Relaxed structures: SiC

The amount of B in strained SiC was varied, by putting it in place of one Si atom in cells of 54, 32 and 16 atoms. In each cell the atoms and the lattice normal to the strained plane relaxed.

SiC (I-4m2), under +1% of biaxial strain in the (001) plane, relaxed in PBEsol+D3(BJ) (VASP):
{"group": "I-4m2", "cell": {"a": 3.133, "c": 4.261}, "sites": [["C", "2a", 0, 0, 0], ["Si", "2d", 0, 0.5, 0.75]]}

B substituting for Si in SiC (I-4m2), under +1% of biaxial strain in the (001) plane, 3.7% B, relaxed in PBE (GPAW):
{"group": "I-4m2", "cell": {"a": 9.398, "c": 12.96}, "sites": [["B", "2a", 0, 0, 0], ["C", "2d", 0, 0.5, 0.75], ["C", "4f", 0, 0.5, 0.0831], ["C", "8h", 0.1669, 0.3331, 0.25], ["C", "8i", 0, 0.1558, 0.0778], ["C", "8i", 0, 0.1667, 0.4167], ["C", "8i", 0, 0.1667, 0.75], ["C", "16j", 0.1666, "1/3", 0.9167], ["Si", "4e", 0, 0, 0.3331], ["Si", "8g", 0.1668, 0.1668, 0.5], ["Si", "8i", 0, 0.3295, 0.0005], ["Si", "8i", 0, 0.3334, 0.6666], ["Si", "8i", 0, 0.3335, 0.3332], ["Si", "16j", 0.1644, 0.1649, 0.1646]]}

B substituting for Si in SiC (I-4m2), under +1% of biaxial strain in the (001) plane, 3.7% B, relaxed in PBEsol+D3(BJ) (VASP):
{"group": "I-4m2", "cell": {"a": 9.398, "c": 12.665}, "sites": [["B", "2a", 0, 0, 0], ["C", "2d", 0, 0.5, 0.75], ["C", "4f", 0, 0.5, 0.0831], ["C", "8h", 0.167, 0.333, 0.25], ["C", "8i", 0, 0.1558, 0.0778], ["C", "8i", 0, 0.1667, 0.4167], ["C", "8i", 0, 0.1668, 0.7499], ["C", "16j", 0.1666, 0.3333, 0.9167], ["Si", "4e", 0, 0, 0.3331], ["Si", "8g", 0.1668, 0.1668, 0.5], ["Si", "8i", 0, 0.3296, 0.0006], ["Si", "8i", 0, 0.3334, 0.6665], ["Si", "8i", 0, 0.3334, 0.3331], ["Si", "16j", 0.1645, 0.1649, 0.1646]]}

B substituting for Si in SiC (I-4m2), under +1% of biaxial strain in the (001) plane, 6.25% B, relaxed in PBE (GPAW):
{"group": "I-42m", "cell": {"a": 8.861, "c": 8.596}, "sites": [["B", "2b", 0, 0, 0.5], ["C", "8i", 0.1163, 0.1163, 0.3838], ["C", "8i", 0.126, 0.126, 0.8752], ["C", "16j", 0.1248, 0.3739, 0.1261], ["Si", "2a", 0, 0, 0], ["Si", "4c", 0, 0.5, 0], ["Si", "8i", 0.2469, 0.2469, 0.4998], ["Si", "16j", 0.0001, 0.2467, 0.2534]]}

B substituting for Si in SiC (I-4m2), under +1% of biaxial strain in the (001) plane, 6.25% B, relaxed in PBEsol+D3(BJ) (VASP):
{"group": "I-42m", "cell": {"a": 8.861, "c": 8.398}, "sites": [["B", "2b", 0, 0, 0.5], ["C", "8i", 0.1164, 0.1164, 0.384], ["C", "8i", 0.126, 0.126, 0.8753], ["C", "16j", 0.1248, 0.3739, 0.1262], ["Si", "2a", 0, 0, 0], ["Si", "4c", 0, 0.5, 0], ["Si", "8i", 0.247, 0.247, 0.4996], ["Si", "16j", 0.0001, 0.2466, 0.2534]]}

B substituting for Si in SiC (I-4m2), under +1% of biaxial strain in the (001) plane, 12.5% B, relaxed in PBE (GPAW):
{"group": "I-4m2", "cell": {"a": 6.265, "c": 8.471}, "sites": [["B", "2a", 0, 0, 0], ["C", "8i", 0, 0.2363, 0.1182], ["C", "8i", 0, 0.2501, 0.6248], ["Si", "2b", 0, 0, 0.5], ["Si", "4f", 0, 0.5, 0.0015], ["Si", "8h", 0.2497, 0.2503, 0.25]]}

B substituting for Si in SiC (I-4m2), under +1% of biaxial strain in the (001) plane, 12.5% B, relaxed in PBEsol+D3(BJ) (VASP):
{"group": "I-4m2", "cell": {"a": 6.265, "c": 8.268}, "sites": [["B", "2a", 0, 0, 0], ["C", "8i", 0, 0.2362, 0.1183], ["C", "8i", 0, 0.2503, 0.6246], ["Si", "2b", 0, 0, 0.5], ["Si", "4f", 0, 0.5, 0.002], ["Si", "8h", 0.2499, 0.2501, 0.25]]}
